Crystal record: Ag2HgSiSTe3 (Cm)

This crystal was built from Cu2HgSiSTe3 (Cm) by replacing Cu by Ag.

We optimised the atoms and lattice with plane-wave PBEsol in VASP, keeping the symmetry. For comparison we relaxed it with the hybrid HSE06 (VASP) and the machine-learned potential SevenNet-0.

Computing times, on virtual CPUs of a shared Intel Xeon server
Method | k-points | One run
PBEsol (VASP) | 5×5×4 | not given
r2SCAN (VASP) | 5×5×4 | not given
TASK (GPAW) | 5×5×4 | 5 min on 2 CPUs
HSE06 (VASP) | 3×3×3 | not given
PBE0-1/3 (VASP) | 3×3×3 | not given
SevenNet-0 | n/a | under 1 s on 1 CPU
One run is the wall time to compute the 8-atom cell from scratch, at fixed geometry with those k-points, plus any analysis of its bands, orbitals and charges, which differs between methods. Semilocal runs correct the energies, forces and stresses of HSE06 (VASP) and PBE0-1/3 (VASP) for a coarse k-mesh, and a single run's time leaves them out.

Spin-orbit coupling is left out of the properties listed below, though the crystal holds Hg and Te. The formation energy's elemental references include the S8 molecule. The HSE06 k-mesh is coarse, which can put its gap about 0.1 eV off.

The crystal is monoclinic (Cm). Its primitive cell in extended XYZ format, in Å:
8
Lattice="4.4337 -4.325 0.0011 4.4337 4.325 0.0011 -4.3031 0 5.8678" pbc="T T T"
Si -1.883 0 2.623
S -0.071 0 1.545
Ag -0.098 -2.429 5.843
Ag -0.098 2.429 5.843
Te 4.914 0 1.112
Te 2.196 -2.385 4.247
Te 2.196 2.385 4.247
Hg 2.823 0 2.962

Si has 1 S at 2.11 and 3 Te at 2.55 to 2.56 Å; Ag has 1 S at 2.47 and 3 Te at 2.71 to 2.80 Å; Hg has 3 Te at 2.78 to 2.79 Å.

Property | PBEsol | HSE06 | SevenNet-0
Band gap (eV) | 0.31 | 1.12 | n/a
Formation energy (eV/atom) | −0.126 | −0.252 | −0.186
Volume per atom (Å³) | 28.14 | 29.81 | 30.29
Bulk modulus (GPa) | 34 | n/a | 20
Harmonic-mean electron mass (m_e) | 0.091 | 0.148 | n/a
Harmonic-mean hole mass (m_e) | 0.14 | 0.26 | n/a

In PBEsol the gap is direct; the valence edge is mainly Te p and Ag d. PBE0-1/3 typically makes a semiconductor's gap 1.1 eV too wide. The hybrid PBE0-1/3 in the program VASP disagrees on the band gap, giving 2.25 eV.

At 0 K, PBEsol finds no imaginary vibration at the zone centre.